Relaxed structures: WMoN2

Films of WMoN2 with (100) faces were cut to different thicknesses. Each has the bulk's composition, and bare surfaces. Indices refer to the conventional cell of the ordered crystal (Imm2). On the hexagonal axes of the simpler crystal in which Mo and W aren't told apart, (100) is of the type {11-20}. The in-plane lattice was held at the bulk's, and all atoms relaxed.

The (100) surface of WMoN2 (Imm2), 4.3 Å film, relaxed in PBEsol (VASP):
12
Lattice="4.934 0 0 0 5.7031 0 0 0 15.8465" pbc="T T F"
N 4.062 1.428 6.582
N 4.062 4.275 6.582
Mo 2.554 0 6.655
W 2.602 2.852 6.656
W 4.87 0 7.923
N 1.567 1.427 7.923
Mo 4.909 2.852 7.923
N 1.567 4.276 7.923
Mo 2.554 0 9.191
W 2.602 2.852 9.191
N 4.062 1.428 9.264
N 4.062 4.275 9.264

The (100) surface of WMoN2 (Imm2), 5.7 Å film, relaxed in PBEsol (VASP):
16
Lattice="4.934 0 0 0 5.7031 0 0 0 17.2698" pbc="T T F"
N 4.055 1.429 6.579
N 4.055 4.274 6.579
Mo 2.556 0 6.68
W 2.596 2.852 6.692
W 4.922 0 7.833
N 1.607 1.447 7.903
Mo 4.918 2.852 7.899
N 1.607 4.256 7.903
Mo 2.451 0 9.371
N 4.074 1.405 9.367
W 2.455 2.852 9.436
N 4.074 4.298 9.367
W 0.129 0 10.578
Mo 0.089 2.852 10.59
N 1.588 1.423 10.691
N 1.588 4.28 10.691

The (100) surface of WMoN2 (Imm2), 7.1 Å film, relaxed in PBEsol (VASP):
20
Lattice="4.934 0 0 0 5.7031 0 0 0 18.693" pbc="T T F"
N 4.079 1.43 6.571
N 4.079 4.273 6.571
Mo 2.564 0 6.656
W 2.605 2.852 6.656
W 4.901 0 7.844
N 1.607 1.44 7.908
Mo 4.919 2.852 7.901
N 1.607 4.263 7.908
Mo 2.415 0 9.347
N 4.106 1.398 9.347
W 2.439 2.852 9.347
N 4.106 4.306 9.347
W 4.901 0 10.849
N 1.607 1.44 10.785
Mo 4.919 2.852 10.792
N 1.607 4.263 10.785
Mo 2.564 0 12.037
W 2.605 2.852 12.037
N 4.079 1.43 12.122
N 4.079 4.273 12.122

The (100) surface of WMoN2 (Imm2), 8.5 Å film, relaxed in PBEsol (VASP):
24
Lattice="4.934 0 0 0 5.7031 0 0 0 20.1163" pbc="T T F"
N 4.093 1.43 6.563
N 4.093 4.273 6.563
Mo 2.566 0 6.676
W 2.605 2.852 6.678
W 4.9 0 7.831
N 1.597 1.444 7.901
Mo 4.913 2.852 7.87
N 1.597 4.259 7.901
Mo 2.45 0 9.333
N 4.105 1.411 9.361
W 2.447 2.852 9.356
N 4.105 4.293 9.361
W 4.914 0 10.761
N 1.638 1.441 10.756
Mo 4.917 2.852 10.784
N 1.638 4.262 10.756
Mo 2.446 0 12.246
N 4.064 1.407 12.216
N 4.064 4.296 12.216
W 2.433 2.852 12.286
W 0.138 0 13.439
Mo 0.099 2.852 13.441
N 1.626 1.422 13.553
N 1.626 4.281 13.553
